Computed properties of MgZnCl4 (P2/m)

The starting structure is that of MgCl2 (P-3m1), with 1/2 of the Mg replaced by Zn in one ordered arrangement.

VASP relaxed the cell in PBE+D3(BJ), with PBE PAW potentials (Mg, Cl, Zn), a 450 eV cutoff, Gaussian smearing of 0.02 eV. That geometry also served for the hybrid HSE06@PBE (GPAW) and GLLB-SC (GPAW). A copy was also relaxed with the machine-learned potential PET-MAD-S 1.6+D3(BJ).

Property | Method and value
Band gap (eV) | PBE+D3(BJ) gives 4.36, HSE06@PBE gives 5.82, GLLB-SC gives 6.91
Formation energy (eV/atom) | PBE+D3(BJ) gives −1.587, PET-MAD-S 1.6+D3(BJ) gives −1.810
Volume per atom (Å³) | PBE+D3(BJ) gives 21.59, PET-MAD-S 1.6+D3(BJ) gives 21.35
Mean static permittivity | PBE+D3(BJ) gives 7.4
Bulk modulus (GPa) | PBE+D3(BJ) gives 24, PET-MAD-S 1.6+D3(BJ) gives 28
Harmonic-mean electron mass (m_e) | PBE+D3(BJ) gives 0.468, GLLB-SC gives 0.573

In PBE+D3(BJ) the gap is indirect; the valence edge is mainly Cl p; the conduction edge is mainly Zn s and Cl p.

At 0 K, PBE+D3(BJ) finds no imaginary vibration at the zone centre.

The crystal is monoclinic (P2/m). Its primitive cell in extended XYZ format, in Å:
6
Lattice="5.8308 0 -0.0069 0 3.5832 0 -0.0074 0 6.1991" pbc="T T T"
Mg 0 0 0
Cl 1.382 1.792 1.045
Cl 4.455 0 2.076
Cl 1.368 0 4.116
Cl 4.441 1.792 5.147
Zn -0.004 1.792 3.1

Mg has 6 Cl at 2.49 to 2.50 Å; Zn has 6 Cl at 2.47 to 2.48 Å.

Computing times, on virtual CPUs of a shared server
Method | k-points | One run
PBE+D3(BJ) (VASP) | 4×7×4 | not given
GLLB-SC (GPAW) | 4×7×4 | 82 s on 2 CPUs
HSE06@PBE (GPAW) | 3×4×2 | 59 s on 2 CPUs
PET-MAD-S 1.6+D3(BJ) | n/a | under 1 s on 1 CPU
One run is the wall time to compute the 6-atom cell from scratch, at fixed geometry with those k-points, plus any analysis of its bands, orbitals and charges, which differs between methods.